Trigonal Zn3SiGe2C3S3 from first principles

This crystal was derived from ZnGeCS (P3m1; itself made from AlN by substitution) by replacing 33.3% of the Ge by Si in an ordered pattern.

PBEsol: plane-wave DFT (VASP), gave the structure
HSE06: hybrid DFT (VASP), at the PBEsol geometry
PET-OMat-S: machine-learned potential, relaxed for itself

Computing times, on virtual CPUs of a shared Intel Xeon server
Method | k-points | One run
PBEsol (VASP) | 5×5×4 | 2.4 min on 1 CPU
r2SCAN (VASP) | 5×5×4 | 3.5 min on 4 CPUs
HSE06 (VASP) | 3×3×2 | 7 min on 2 CPUs
PET-OMat-S | n/a | under 1 s on 1 CPU
One run is the wall time to compute the 12-atom cell from scratch, at fixed geometry with those k-points, plus any analysis of its bands, orbitals and charges, which differs between methods.

The formation energy's elemental references include diamond-cubic C and the S8 molecule.

{"space_group": "P31m (No. 157)", "abc_angstrom": [5.821, 5.821, 5.958], "angles": [90, 90, 120], "sites": [["C", "3c", 0, 0.3207, 0.6124], ["S", "1a", 0, 0, 0.1597], ["S", "2b", 0.3333, 0.6667, 0.1405], ["Zn", "3c", 0, 0.3271, 0.9503], ["Si", "1a", 0, 0, 0.5307], ["Ge", "2b", 0.3333, 0.6667, 0.5304]]}

Zn has 1 C at 2.01 and 3 S at 2.26 to 2.28 Å; Si has 3 C at 1.93 and 1 S at 2.21 Å; Ge has 3 C at 2.04 and 1 S at 2.32 Å.

Property | Method and value
Band gap (eV) | PBEsol gives 1.36, HSE06 gives 2.44
Formation energy (eV/atom) | PBEsol gives −0.056, PET-OMat-S gives −0.034
Volume per atom (Å³) | PBEsol gives 14.57, PET-OMat-S gives 15.13
Mean static permittivity | PBEsol gives 11.4
Bulk modulus (GPa) | PBEsol gives 124, PET-OMat-S gives 110
Harmonic-mean electron mass (m_e) | PBEsol gives 0.344

In PBEsol the gap is indirect; the valence edge is mainly S p.

At 0 K, PBEsol finds no imaginary vibration at the zone centre. Its PBEsol energy of mixing from ZnGeCS and ZnSiCS in the P3m1 structure is −4 meV/atom.